Relaxed structures: CuGaSSe

A uniaxial stress strained CuGaSSe along [0001]. Positive strain is tensile. Indices refer to the conventional cell of the ordered crystal (P3m1). The atoms and the rest of the lattice relaxed, so that the only stress is the imposed one.

CuGaSSe (P3m1), relaxed in r2SCAN (VASP):
{"group": "P3m1", "cell": {"a": 3.866, "c": 6.345}, "sites": [["Cu", "1b", "1/3", "2/3", 0.0017], ["Ga", "1a", 0, 0, 0.5119], ["S", "1b", "1/3", "2/3", 0.3594], ["Se", "1a", 0, 0, 0.8787]]}

CuGaSSe (P3m1), -1.5% uniaxial strain along [0001], relaxed in PBEsol (VASP):
{"group": "P3m1", "cell": {"a": 3.87, "c": 6.208}, "sites": [["Cu", "1b", "1/3", "2/3", 0.997], ["Ga", "1a", 0, 0, 0.5098], ["S", "1b", "1/3", "2/3", 0.3592], ["Se", "1a", 0, 0, 0.8857]]}

CuGaSSe (P3m1), -0.75% uniaxial strain along [0001], relaxed in PBEsol (VASP):
{"group": "P3m1", "cell": {"a": 3.861, "c": 6.256}, "sites": [["Cu", "1b", "1/3", "2/3", 0.9986], ["Ga", "1a", 0, 0, 0.5105], ["S", "1b", "1/3", "2/3", 0.3585], ["Se", "1a", 0, 0, 0.8841]]}

CuGaSSe (P3m1), -0.75% uniaxial strain along [0001], relaxed in PBE (CP2K):
{"group": "P3m1", "cell": {"a": 3.949, "c": 6.378}, "sites": [["Cu", "1b", "1/3", "2/3", 0.9971], ["Ga", "1a", 0, 0, 0.5096], ["S", "1b", "1/3", "2/3", 0.3606], ["Se", "1a", 0, 0, 0.8844]]}

CuGaSSe (P3m1), +0.75% uniaxial strain along [0001], relaxed in PBEsol (VASP):
{"group": "P3m1", "cell": {"a": 3.843, "c": 6.35}, "sites": [["Cu", "1b", "1/3", "2/3", 0.0018], ["Ga", "1a", 0, 0, 0.5117], ["S", "1b", "1/3", "2/3", 0.3572], ["Se", "1a", 0, 0, 0.8811]]}

CuGaSSe (P3m1), +1.5% uniaxial strain along [0001], relaxed in PBEsol (VASP):
{"group": "P3m1", "cell": {"a": 3.834, "c": 6.397}, "sites": [["Cu", "1b", "1/3", "2/3", 0.0032], ["Ga", "1a", 0, 0, 0.5123], ["S", "1b", "1/3", "2/3", 0.3566], ["Se", "1a", 0, 0, 0.8797]]}

CuGaSSe (P3m1), +1.5% uniaxial strain along [0001], relaxed in r2SCAN (VASP):
{"group": "P3m1", "cell": {"a": 3.849, "c": 6.44}, "sites": [["Cu", "1b", "1/3", "2/3", 0.0046], ["Ga", "1a", 0, 0, 0.5131], ["S", "1b", "1/3", "2/3", 0.3583], ["Se", "1a", 0, 0, 0.8757]]}

CuGaSSe (P3m1), +1.5% uniaxial strain along [0001], other dimensions held, relaxed in PBEsol (VASP):
{"group": "P3m1", "cell": {"a": 3.852, "c": 6.397}, "sites": [["Cu", "1b", "1/3", "2/3", 0.0021], ["Ga", "1a", 0, 0, 0.5122], ["S", "1b", "1/3", "2/3", 0.357], ["Se", "1a", 0, 0, 0.8804]]}
